Tetragonal Lu2Ni4InSi3 from first principles

Lu2Ni4InSi3 was derived from La2Ni4GaSi3 (P-4m2) by replacing Ga by In, then replacing La by Lu.

Structure relaxed by r2SCAN in the program VASP. Also run on that structure: the hybrid HSE06 (VASP). Relaxed separately: PBEsol (VASP) and the machine-learned potential SevenNet-l3i5.

Computing times, on virtual CPUs of a shared AMD EPYC server
Method | k-points | One run
r2SCAN (VASP) | 8×8×4 | 2.4 min on 16 CPUs
PBEsol (VASP) | 8×8×4 | 1.7 min on 6 CPUs
LAK (VASP) | 8×8×4 | 5.9 min on 6 CPUs
TASK (VASP) | 8×8×4 | 20 min on 6 CPUs
HSE06 (VASP) | 8×8×4 | 73 min on 16 CPUs
SevenNet-l3i5 | n/a | under 1 s on 1 CPU
One run is the wall time to compute the 10-atom cell from scratch, at fixed geometry with those k-points, plus any analysis of its bands, orbitals and charges, which differs between methods. HSE06 (VASP) takes its exact exchange from every second k-point along each axis.

The properties listed below are for a state with no moment on Ni. Optical values are for the mean permittivity over polarisations, from direct transitions, broadened by 0.1 eV or more, and lack excitons, local fields and phonons. They have a k-mesh of their own (12×12×6), which can leave them a few per cent off. Free electrons have Gaussian fillings of 0.2 eV here, and an assumed damping of 0.1 eV. In tests on known metals, the reflectance of orange or red light was typically 5 points off, but up to 30 in coloured ones such as copper and gold. In tests on known crystals, the index and extinction at 193 nm were typically 0.1 off, and at times 0.6. HSE06 tends to make a metal's bands too wide and its moments too large, so a GGA is often nearer to measurement. The density of states is a broadened average over interpolated bands, and can be 20% or more from the value at the Fermi level itself.

The crystal is tetragonal (P-4m2). Its primitive cell in fractional coordinates:
a, b, c = 3.938, 3.938, 9.854 Å; α, β, γ = 90°, 90°, 90°
Si 0 0 0.5
Si 0 0.5 0.8777
Si 0.5 0 0.1223
Ni 0 0 0
Ni 0.5 0.5 0
Ni 0 0.5 0.6527
Ni 0.5 0 0.3473
In 0.5 0.5 0.5
Lu 0 0.5 0.2362
Lu 0.5 0 0.7638

At 0 K, SevenNet-l3i5 finds no imaginary vibration in a supercell of 40 atoms.

Property | Method and value
Formation energy (eV/atom) | r2SCAN gives −0.679, PBEsol gives −0.705, SevenNet-l3i5 gives −0.668
Volume per atom (Å³) | r2SCAN gives 15.28, PBEsol gives 15.06, SevenNet-l3i5 gives 15.40
Reflectance at 589 nm (%) | r2SCAN gives 44.8, PBEsol gives 48.9
Refractive index at 589 nm | r2SCAN gives 2.48, PBEsol gives 2.60
Extinction coefficient at 193 nm | r2SCAN gives 2.30, PBEsol gives 2.23
Bulk modulus (GPa) | SevenNet-l3i5 gives 135
Density of states at E_F (states/eV per atom) | r2SCAN gives 0.51, HSE06 gives 0.35, PBEsol gives 0.53

It has no band gap in r2SCAN. It has none in HSE06 either.